Relaxed structures: InP

In InP, a fraction x of the In atoms was replaced by Ga. Every composition used one cell of 8 atoms with 4 of these sites, and the atoms and the lattice relaxed.

InP (Fm-3m), relaxed in BEEF-vdW (VASP):
{"group": "Fm-3m", "cell": {"a": 5.567}, "sites": [["In", "4a", 0, 0, 0], ["P", "4b", 0, 0, 0.5]]}

InP (Fm-3m), relaxed in HSE06 (our DFT code):
{"group": "Fm-3m", "cell": {"a": 5.483}, "sites": [["In", "4a", 0, 0, 0], ["P", "4b", 0, 0, 0.5]]}

InP (Fm-3m), relaxed in optB88-vdW (SIESTA):
{"group": "Fm-3m", "cell": {"a": 5.603}, "sites": [["In", "4a", 0, 0, 0], ["P", "4b", 0, 0, 0.5]]}

In3GaP4 (Pm-3m), unstable to distortion according to a learned potential, relaxed in r2SCAN (our DFT code):
{"group": "Pm-3m", "cell": {"a": 5.417}, "sites": [["Ga", "1a", 0, 0, 0], ["In", "3c", 0, 0.5, 0.5], ["P", "1b", 0.5, 0.5, 0.5], ["P", "3d", 0, 0, 0.5]]}

In3GaP4 (Pm-3m), unstable to distortion according to a learned potential, relaxed in PBEsol (our DFT code):
{"group": "Pm-3m", "cell": {"a": 5.379}, "sites": [["Ga", "1a", 0, 0, 0], ["In", "3c", 0, 0.5, 0.5], ["P", "1b", 0.5, 0.5, 0.5], ["P", "3d", 0, 0, 0.5]]}

In3GaP4 (Pm-3m), unstable to distortion according to a learned potential, relaxed in BEEF-vdW (VASP):
{"group": "Pm-3m", "cell": {"a": 5.485}, "sites": [["Ga", "1a", 0, 0, 0], ["In", "3c", 0, 0.5, 0.5], ["P", "1b", 0.5, 0.5, 0.5], ["P", "3d", 0, 0, 0.5]]}

In3GaP4 (Pm-3m), unstable to distortion according to a learned potential, relaxed in HSE06 (our DFT code):
{"group": "Pm-3m", "cell": {"a": 5.406}, "sites": [["Ga", "1a", 0, 0, 0], ["In", "3c", 0, 0.5, 0.5], ["P", "1b", 0.5, 0.5, 0.5], ["P", "3d", 0, 0, 0.5]]}

In3GaP4 (Pm-3m), unstable to distortion according to a learned potential, relaxed in optB88-vdW (SIESTA):
{"group": "Pm-3m", "cell": {"a": 5.529}, "sites": [["Ga", "1a", 0, 0, 0], ["In", "3c", 0, 0.5, 0.5], ["P", "1b", 0.5, 0.5, 0.5], ["P", "3d", 0, 0, 0.5]]}

InGaP2 (P4/mmm), relaxed in r2SCAN (our DFT code):
{"group": "P4/mmm", "cell": {"a": 3.769, "c": 5.33}, "sites": [["Ga", "1a", 0, 0, 0], ["In", "1d", 0.5, 0.5, 0.5], ["P", "1b", 0, 0, 0.5], ["P", "1c", 0.5, 0.5, 0]]}

InGaP2 (P4/mmm), relaxed in BEEF-vdW (VASP):
{"group": "P4/mmm", "cell": {"a": 3.812, "c": 5.402}, "sites": [["Ga", "1a", 0, 0, 0], ["In", "1d", 0.5, 0.5, 0.5], ["P", "1b", 0, 0, 0.5], ["P", "1c", 0.5, 0.5, 0]]}

InGaP2 (P4/mmm), relaxed in HSE06 (our DFT code):
{"group": "P4/mmm", "cell": {"a": 3.766, "c": 5.31}, "sites": [["Ga", "1a", 0, 0, 0], ["In", "1d", 0.5, 0.5, 0.5], ["P", "1b", 0, 0, 0.5], ["P", "1c", 0.5, 0.5, 0]]}

InGaP2 (P4/mmm), relaxed in optB88-vdW (SIESTA):
{"group": "P4/mmm", "cell": {"a": 3.847, "c": 5.459}, "sites": [["Ga", "1a", 0, 0, 0], ["In", "1d", 0.5, 0.5, 0.5], ["P", "1b", 0, 0, 0.5], ["P", "1c", 0.5, 0.5, 0]]}

InGa3P4 (Pm-3m), unstable to distortion according to a learned potential, relaxed in r2SCAN (our DFT code):
{"group": "Pm-3m", "cell": {"a": 5.229}, "sites": [["Ga", "3d", 0, 0, 0.5], ["In", "1b", 0.5, 0.5, 0.5], ["P", "1a", 0, 0, 0], ["P", "3c", 0, 0.5, 0.5]]}

InGa3P4 (Pm-3m), unstable to distortion according to a learned potential, relaxed in PBEsol (our DFT code):
{"group": "Pm-3m", "cell": {"a": 5.197}, "sites": [["Ga", "3d", 0, 0, 0.5], ["In", "1b", 0.5, 0.5, 0.5], ["P", "1a", 0, 0, 0], ["P", "3c", 0, 0.5, 0.5]]}

InGa3P4 (Pm-3m), unstable to distortion according to a learned potential, relaxed in BEEF-vdW (VASP):
{"group": "Pm-3m", "cell": {"a": 5.29}, "sites": [["Ga", "3d", 0, 0, 0.5], ["In", "1b", 0.5, 0.5, 0.5], ["P", "1a", 0, 0, 0], ["P", "3c", 0, 0.5, 0.5]]}

InGa3P4 (Pm-3m), unstable to distortion according to a learned potential, relaxed in HSE06 (our DFT code):
{"group": "Pm-3m", "cell": {"a": 5.225}, "sites": [["Ga", "3d", 0, 0, 0.5], ["In", "1b", 0.5, 0.5, 0.5], ["P", "1a", 0, 0, 0], ["P", "3c", 0, 0.5, 0.5]]}

InGa3P4 (Pm-3m), unstable to distortion according to a learned potential, relaxed in optB88-vdW (SIESTA):
{"group": "Pm-3m", "cell": {"a": 5.35}, "sites": [["Ga", "3d", 0, 0, 0.5], ["In", "1b", 0.5, 0.5, 0.5], ["P", "1a", 0, 0, 0], ["P", "3c", 0, 0.5, 0.5]]}

GaP (Fm-3m), relaxed in r2SCAN (our DFT code):
{"group": "Fm-3m", "cell": {"a": 5.115}, "sites": [["Ga", "4a", 0, 0, 0], ["P", "4b", 0, 0, 0.5]]}

GaP (Fm-3m), relaxed in BEEF-vdW (VASP):
{"group": "Fm-3m", "cell": {"a": 5.169}, "sites": [["Ga", "4a", 0, 0, 0], ["P", "4b", 0, 0, 0.5]]}

GaP (Fm-3m), relaxed in HSE06 (our DFT code):
{"group": "Fm-3m", "cell": {"a": 5.116}, "sites": [["Ga", "4a", 0, 0, 0], ["P", "4b", 0, 0, 0.5]]}

GaP (Fm-3m), relaxed in optB88-vdW (SIESTA):
{"group": "Fm-3m", "cell": {"a": 5.232}, "sites": [["Ga", "4a", 0, 0, 0], ["P", "4b", 0, 0, 0.5]]}
